Tetragonal Ca2Au2SeTeF2 from first principles

Ca2Au2SeTeF2 was modelled from Sr2Ag2SeTeF2 (P4mm) by replacing Sr by Ca, then replacing Ag by Au.

How was it computed?
We optimised the atoms and lattice with plane-wave r2SCAN in our DFT code, keeping the symmetry. For comparison we relaxed it with the hybrid HSE06 (our DFT code), PBEsol (our DFT code) and the machine-learned potential SevenNet-0.

Computing times, on virtual CPUs of a shared AMD EPYC server
Method | k-points | One run
r2SCAN (our DFT code) | 6×6×3 | 51 s on 1 CPU
PBEsol (our DFT code) | 6×6×3 | 33 s on 1 CPU
r2SCAN+rVV10 (our DFT code) | 6×6×3 | 27 s on 1 CPU
HSE06 (our DFT code) | 4×4×2 | 79 s on 1 CPU
HISS (our DFT code) | 4×4×2 | 96 s on 1 CPU
SevenNet-0 | n/a | under 1 s on 1 CPU
One run is the wall time to compute the 8-atom cell from scratch, at fixed geometry with those k-points, plus any analysis of its bands, orbitals and charges, which differs between methods. Semilocal runs correct the energies, forces and stresses of HSE06 (our DFT code) and HISS (our DFT code) for a coarse k-mesh, and a single run's time leaves them out.

A machine-learned potential finds that this structure, once disturbed, distorts and gains at least 75 meV per atom. Spin-orbit coupling is left out of the properties listed below, though the crystal holds Te. The HSE06 k-mesh is coarse, which can put its gap about 0.05 eV off.

What does the calculation predict?
Property | r2SCAN | HSE06 | PBEsol | SevenNet-0
Band gap (eV) | 0.58 | 1.02 | 0.26 | n/a
Formation energy (eV/atom) | −1.995 | −1.925 | −1.825 | −1.814
Volume per atom (Å³) | 19.44 | 19.56 | 18.82 | 20.22
Harmonic-mean electron mass (m_e) | 0.250 | 0.250 | n/a | n/a
Harmonic-mean hole mass (m_e) | 0.81 | 0.75 | n/a | n/a
Highest TO phonon at Γ (cm⁻¹) | 299 | 287 | 290 | 268

In r2SCAN the valence edge is mainly Te p. The hybrid HISS in our DFT code disagrees on the band gap, giving 1.33 eV. LDA in the program GPAW disagrees on the harmonic-mean electron mass, giving 0.157 m_e.

What is known of its stability?
At 0 K, r2SCAN finds it unstable, with imaginary vibration at the zone centre (down to 67i cm⁻¹).

Where are the atoms?
The crystal is tetragonal (P4mm). Its primitive cell in POSCAR format:
Ca2Au2SeTeF2
1.0
4.0333 0 0
0 4.0333 0
0 0 9.5606
F Se Ca Au Te
2 1 2 2 1
Direct
0.5 0 0.4803
0 0.5 0.4803
0.5 0.5 0.2094
0 0 0.342
0.5 0.5 0.6072
0.5 0 0.9994
0 0.5 0.9994
0 0 0.7801